Relaxed structures: ScAu2

In ScAu2, every Sc atom was replaced by Be, Al or Hf. Each began in the structure of ScAu2, and the atoms and the lattice relaxed within its symmetry.

ScAu2 (I4/mmm), relaxed in LAK (VASP):
{"group": "I4/mmm", "cell": {"a": 3.606, "c": 8.952}, "sites": [["Au", "4e", 0, 0, 0.3389], ["Sc", "2a", 0, 0, 0]]}

ScAu2 (I4/mmm), relaxed in vdW-DF (SIESTA):
{"group": "I4/mmm", "cell": {"a": 3.582, "c": 9.068}, "sites": [["Au", "4e", 0, 0, 0.3384], ["Sc", "2a", 0, 0, 0]]}

BeAu2 (I4/mmm), relaxed in PBE (Quantum ESPRESSO):
{"group": "I4/mmm", "cell": {"a": 2.947, "c": 10.075}, "sites": [["Au", "4e", 0, 0, 0.3582], ["Be", "2a", 0, 0, 0]]}

BeAu2 (I4/mmm), relaxed in LAK (VASP) (doubtful: it relaxed to a cell whose proportions differ from the given one's by over 8%):
{"group": "I4/mmm", "cell": {"a": 2.887, "c": 11.083}, "sites": [["Au", "4e", 0, 0, 0.3628], ["Be", "2a", 0, 0, 0]]}

HfAu2 (I4/mmm), relaxed in vdW-DF (SIESTA):
{"group": "I4/mmm", "cell": {"a": 3.594, "c": 9.002}, "sites": [["Au", "4e", 0, 0, 0.334], ["Hf", "2a", 0, 0, 0]]}

AlAu2 (I4/mmm), held on the lattice of ScAu2, relaxed in PBEsol (VASP):
{"group": "I4/mmm", "cell": {"a": 3.511, "c": 8.682}, "sites": [["Al", "2a", 0, 0, 0], ["Au", "4e", 0, 0, 0.3399]]}

AlAu2 (I4/mmm), held on the lattice of ScAu2, relaxed in PBE (Quantum ESPRESSO):
{"group": "I4/mmm", "cell": {"a": 3.567, "c": 8.806}, "sites": [["Al", "2a", 0, 0, 0], ["Au", "4e", 0, 0, 0.3406]]}

AlAu2 (I4/mmm), held on the lattice of ScAu2, relaxed in LAK (VASP):
{"group": "I4/mmm", "cell": {"a": 3.606, "c": 8.953}, "sites": [["Al", "2a", 0, 0, 0], ["Au", "4e", 0, 0, 0.3437]]}
